Relaxed structures: TiSSe

Sheets with different numbers of (0001) layers were taken from layered TiSSe, stacked as in the bulk. Each sheet stands free in vacuum, and its atoms and in-plane lattice relaxed.

A sheet of TiSSe (P3m1), 1 layer, relaxed in PBE+D3(BJ) (GPAW):
3
Lattice="3.4252 0 0 -1.7126 2.9663 0 0 0 15.9875" pbc="T T F"
Se 0 1.978 6.491
Ti 0 0 8.13
S 1.713 0.989 9.489

A sheet of TiSSe (P3m1), 2 layers, relaxed in PBE+D3(BJ) (GPAW):
6
Lattice="3.4196 0 0 -1.7098 2.9615 0 0 0 21.7104" pbc="T T F"
Se 0 1.974 6.459
Ti 0 0 8.098
S 1.71 0.987 9.457
Se 0 1.974 12.251
Ti 0 0 13.878
S 1.71 0.987 15.245

A sheet of TiSSe (P3m1), 4 layers, relaxed in PBE+D3(BJ) (GPAW):
12
Lattice="3.417 0 0 -1.7085 2.9592 0 0 0 33.1562" pbc="T T F"
Se 0 1.973 6.415
Ti 0 0 8.056
S 1.708 0.986 9.416
Se 0 1.973 12.201
Ti 0 0 13.828
S 1.708 0.986 15.192
Se 0 1.973 17.964
Ti 0 0 19.591
S 1.708 0.986 20.956
Se 0 1.973 23.737
Ti 0 0 25.365
S 1.708 0.986 26.733
